W2TaCN2 (P3m1)

W2TaCN2 was derived from W2MoCN2 (P3m1; itself made from WN by substitution) by replacing Mo by Ta.

PBE: plane-wave DFT (VASP), gave the structure
MACE-MPA-0: machine-learned potential, relaxed for itself

Computing times, on virtual CPUs of a shared server
Method | k-points | One run
PBE (VASP) | 15×15×4 | 1.9 min on 1 CPU
r2SCAN+rVV10 (VASP) | 15×15×4 | 4.1 min on 2 CPUs
MACE-MPA-0 | n/a | under 1 s on 1 CPU
One run is the wall time to compute the 6-atom cell from scratch, at fixed geometry with those k-points, plus any analysis of its bands, orbitals and charges, which differs between methods.

The formation energy's elemental references include diamond-cubic C. The plasma energy is the unscreened one, from the bands' slopes on the Fermi surface, which was sampled on a fine grid of its own, and not on the k-mesh. It is not the plasmon's energy, which is shifted by transitions between bands. Among metals that have been measured, Drude fits to optical data mostly come within 10% of such values for simple and noble metals. They are up to about 40% lower for transition metals and their compounds, and lower still for strongly correlated ones. The mean over directions is a root mean square. Spin-orbit coupling can matter with Ta and W: in tests on metals with 5d elements, it lowered the plasma energy by 5% typically and 17% at most. The product ρλ of resistivity and mean free path follows from the Fermi surface alone, which was sampled on a fine grid of its own, and not on the k-mesh. It assumes one mean free path λ for all electrons, and gives neither ρ nor λ by itself. The smaller it is, the less resistivity a thin film's or wire's surfaces add. As a guide to real films it is rough: among metals that have been measured, fits to resistivity against thickness match it for some, and are larger for most, at times tenfold. The mean over directions is a harmonic one. Spin-orbit coupling can matter with Ta and W: in tests on W and Pt, it raised ρλ by 10 to 25%.

The crystal is trigonal (P3m1). Its primitive cell in fractional coordinates:
a, b, c = 2.927, 2.927, 8.622 Å; α, β, γ = 90°, 90°, 120°
C 0 0 0.6586
N 0 0 0.0084
N 0 0 0.3321
Ta 0.3333 0.6667 0.8321
W 0.3333 0.6667 0.1683
W 0.3333 0.6667 0.5005

Property | Method and value
Formation energy (eV/atom) | PBE gives −0.426, MACE-MPA-0 gives −0.342
Volume per atom (Å³) | PBE gives 10.66, MACE-MPA-0 gives 10.42
Drude plasma energy (mean over directions), in eV | PBE gives 4.26
Resistivity times mean free path, ρλ (mean over directions), in 10⁻¹⁶ Ω m² | PBE gives 12.9

It has no band gap in PBE, and the states at the Fermi level are mainly W d and Ta d. r2SCAN+rVV10 in the program VASP disagrees on the formation energy, giving −0.578 eV/atom.

At 0 K, MACE-MPA-0 finds no imaginary vibration in a supercell of 24 atoms.